Computed properties of Se8Te3O (C2)

Se8Te3O was built from Se2S (P1) by replacing S by Te, then replacing 25% of the Te by O in an ordered pattern.

Structure relaxed by rev-vdW-DF2 in the program VASP. Also run on that structure: the hybrid HSE06 (VASP). Relaxed separately: r2SCAN+rVV10 (VASP).

Computing times, on virtual CPUs of a shared Intel Xeon server
Method | k-points | One run
rev-vdW-DF2 (VASP) | 4×4×3 | 2.9 min on 4 CPUs
r2SCAN+rVV10 (VASP) | 4×4×3 | 3.2 min on 4 CPUs
M06-2X (VASP) | 2×2×2 | 3.1 min on 4 CPUs
HSE06 (VASP) | 2×2×2 | 2.5 min on 4 CPUs
One run is the wall time to compute the 12-atom cell from scratch, at fixed geometry with those k-points, plus any analysis of its bands, orbitals and charges, which differs between methods.

In a related crystal, the onset of strong absorption (10 per μm) still moved on a denser k-mesh. Spin-orbit coupling is left out of the properties listed below, though the crystal holds Te. Optical values are for the mean permittivity over polarisations, from direct transitions, broadened by 0.1 eV or more, and lack excitons, local fields and phonons. They have a k-mesh of their own (6×6×4), which can leave them a few per cent off. For HSE06 they come from the transitions of rev-vdW-DF2, all moved by the difference between the direct gaps, which can jump by a few tenths of an eV where that gap changes its k-point or its bands. The onset of absorption is not the band gap. In tests on known crystals, it was typically 23% too low in PBEsol and 8% too low in r2SCAN, but 9% too high with the hybrid HSE06.

The crystal is monoclinic (C2). Its primitive cell in POSCAR format:
Se8Te3O
1.0
-2.1989 3.6999 -5.1056
2.1919 6.0106 1.913
6.3313 -1.1798 -3.5724
O Te Se
1 3 8
Direct
0.2938 0.1261 0.1003
0.645 0.7749 0.6003
0.8758 0.5441 0.1003
0.1297 0.2901 0.6003
0.0413 0.0895 0.9932
0.2749 0.808 0.4636
0.4933 0.5694 0.9819
0.7534 0.3149 0.4819
0.6118 0.145 0.737
0.8505 0.9266 0.2186
0.105 0.6665 0.7187
0.3303 0.3785 0.2073

Property | Method and value
Band gap (eV) | rev-vdW-DF2 gives 0.30, HSE06 gives 0.95, r2SCAN+rVV10 gives 0.81
Formation energy (eV/atom) | rev-vdW-DF2 gives −0.013, r2SCAN+rVV10 gives −0.005
Volume per atom (Å³) | rev-vdW-DF2 gives 26.96, r2SCAN+rVV10 gives 28.62
Onset of strong absorption (10 per μm), in eV | rev-vdW-DF2 gives 1.04, HSE06 gives 1.44, r2SCAN+rVV10 gives 1.67

In rev-vdW-DF2 the gap is indirect; the valence edge is mainly Se p; the conduction edge is mainly Se p. M06-2X typically makes a semiconductor's gap 2.3 eV too wide. The hybrid M06-2X in the program VASP disagrees on the band gap, giving 3.32 eV.